Cs2Pb2H3Br3 (Pmm2)

This crystal was derived from Cs2Pb2Cl3Br3 (Pmm2; itself made from CsPbCl3 by substitution) by replacing Cl by H.

Method
VASP relaxed the cell in PBEsol, with PBE PAW potentials (H, Br, Cs_sv, Pb_d), a 520 eV cutoff, Gaussian smearing of 0.02 eV. That geometry also served for the hybrid HSE06@PBE (GPAW) and rSCAN (VASP). A copy was also relaxed with the machine-learned potential SevenNet-l3i5.

Computing times, on virtual CPUs of a shared server
Method | k-points | One run
PBEsol (VASP) | 5×3×3 | not given
rSCAN (VASP) | 5×3×3 | not given
HSE06@PBE (GPAW) | 3×2×2 | 82 s on 4 CPUs
SevenNet-l3i5 | n/a | under 1 s on 1 CPU
One run is the wall time to compute the 10-atom cell from scratch, at fixed geometry with those k-points, plus any analysis of its bands, orbitals and charges, which differs between methods.

An atom moved by 1.9 Å as the cell relaxed, so its bonds may not be those that it was built with. The cell's proportions changed by 40% as it relaxed. A machine-learned potential finds that this structure, once disturbed, distorts and gains at least 62 meV per atom. Spin-orbit coupling is left out of the properties listed below, though the crystal holds Pb. The formation energy's elemental references include the Br2 molecule.

Structure
The crystal is orthorhombic (Pmm2). Its primitive cell in POSCAR format:
Cs2Pb2H3Br3
1.0
4.747 0 0
0 7.4773 0
0 0 9.5144
H Br Cs Pb
3 3 2 2
Direct
0 0 0.7143
0.5 0.1888 0.8318
0.5 0.8112 0.8318
0.5 0.7394 0.184
0.5 0.2606 0.184
0 0.5 0.748
0 0 0.0156
0 0.5 0.3791
0.5 0 0.6857
0.5 0.5 0.9256

Properties
Property | Method and value
Band gap (eV) | PBEsol gives 0.88, HSE06@PBE gives 1.57, rSCAN gives 1.17
Formation energy (eV/atom) | PBEsol gives −0.647, SevenNet-l3i5 gives −0.582
Volume per atom (Å³) | PBEsol gives 33.77, SevenNet-l3i5 gives 37.76

In PBEsol the gap is indirect; the valence edge is mainly H s.

Stability
At 0 K, SevenNet-l3i5 finds it unstable, with imaginary vibration at the zone centre (down to 360i cm⁻¹).